Relaxed structures: Ni3Al5

One point defect at a time was put into Ni3Al5: Ni vacancy (site 3 of 3); H interstitial. The perfect cell has 32 atoms. Its lattice was held, and the atoms relaxed.

A neutral Ni vacancy (site 3 of 3) in Ni3Al5 (P4/mmm), 32-atom cell, relaxed in PBEsol (VASP):
{"group": "I4/mmm", "cell": {"a": 7.678, "c": 13.821}, "sites": [["Al", "8f", 0.25, 0.25, 0.25], ["Al", "16n", 0, 0.2469, 0.3926], ["Al", "16n", 0, 0.2488, 0.116], ["Ni", "2a", 0, 0, 0], ["Ni", "4c", 0, 0.5, 0], ["Ni", "4d", 0, 0.5, 0.25], ["Ni", "4e", 0, 0, 0.2661], ["Ni", "8h", 0.2437, 0.2437, 0]]}

A neutral H interstitial in Ni3Al5 (P4/mmm), 32-atom cell, relaxed in PBEsol (VASP):
33
Lattice="0 7.6784 0 -7.6784 0 0 3.8392 3.8392 6.9104" pbc="T T T"
Ni -1.838 1.914 0.015
Al -3.762 3.916 0.022
Al -0.01 3.906 0.016
Ni -1.93 5.749 0.012
Ni -5.765 5.84 0.015
Al -0.117 7.561 0.018
Al -3.773 7.669 0.016
Ni -5.533 2.146 0.116
Al -0.001 1.946 1.866
Al -3.779 1.951 1.897
Al -5.727 3.899 1.897
Al -1.898 3.873 1.93
Al -3.805 5.78 1.93
Al 0.003 5.768 1.94
Al -5.732 7.677 1.866
Al -1.91 7.681 1.94
Ni -5.739 1.939 3.37
Ni 0.022 7.701 3.449
Ni -1.896 1.931 3.463
Ni -3.806 3.872 3.511
Ni 0.009 3.862 3.481
Ni -5.748 5.782 3.463
Ni -1.9 5.778 3.539
Ni -3.817 7.687 3.481
Al 1.928 3.84 4.998
Al 1.931 7.719 5.005
Al -3.839 9.607 4.998
Al 0.041 9.609 5.005
Al -1.891 3.821 5.053
Al -3.858 5.787 5.053
Al 0.041 5.793 5.066
Al -1.885 7.719 5.066
H -2.719 4.96 6.34
